Relaxed structures: Mg2GeSiO6

In Mg2GeSiO6, every Ge atom was replaced by Ti, Zr, Sn or Hf. Each began in the structure of Mg2GeSiO6, and the atoms and the lattice relaxed within its symmetry.

Mg2SnSiO6 (R3), held on the lattice of Mg2GeSiO6, relaxed in PBE (VASP):
{"group": "R3", "cell": {"a": 4.901, "c": 13.77}, "sites": [["Mg", "3a", 0, 0, 0.3594], ["Mg", "3a", 0, 0, 0.6478], ["O", "9b", 0.0209, 0.2937, 0.2424], ["O", "9b", 0.0477, 0.7025, 0.7528], ["Si", "3a", 0, 0, 0.1534], ["Sn", "3a", 0, 0, 0.8537]]}
